Relaxed structures: NiTiO3

In NiTiO3, a fraction x of the Ti atoms was replaced by Zr. Every composition used one cell of 10 atoms with 2 of these sites, and the atoms and the lattice relaxed.

Ni2ZrTiO6 (R3), spin-polarized, relaxed in HSE06:
{"group": "R3", "cell": {"a": 5.176, "c": 13.806}, "sites": [["Ni", "3a", 0, 0, 0.1503], ["Ni", "3a", 0, 0, 0.8507], ["O", "9b", 0.0363, 0.6944, 0.4149], ["O", "9b", 0.0434, 0.368, 0.9194], ["Ti", "3a", 0, 0, 0.3563], ["Zr", "3a", 0, 0, 0.6397]]}

Ni2ZrTiO6 (R3), spin-polarized, relaxed in PBEsol:
{"group": "R3", "cell": {"a": 5.156, "c": 13.559}, "sites": [["Ni", "3a", 0, 0, 0.1512], ["Ni", "3a", 0, 0, 0.8485], ["O", "9b", 0.0328, 0.6886, 0.4167], ["O", "9b", 0.0458, 0.3644, 0.9182], ["Ti", "3a", 0, 0, 0.3568], ["Zr", "3a", 0, 0, 0.6388]]}

Ni2ZrTiO6 (R3), spin-polarized, relaxed in r2SCAN:
{"group": "R3", "cell": {"a": 5.177, "c": 13.744}, "sites": [["Ni", "3a", 0, 0, 0.1505], ["Ni", "3a", 0, 0, 0.8496], ["O", "9b", 0.0346, 0.6915, 0.4159], ["O", "9b", 0.0446, 0.366, 0.9188], ["Ti", "3a", 0, 0, 0.3571], ["Zr", "3a", 0, 0, 0.6386]]}
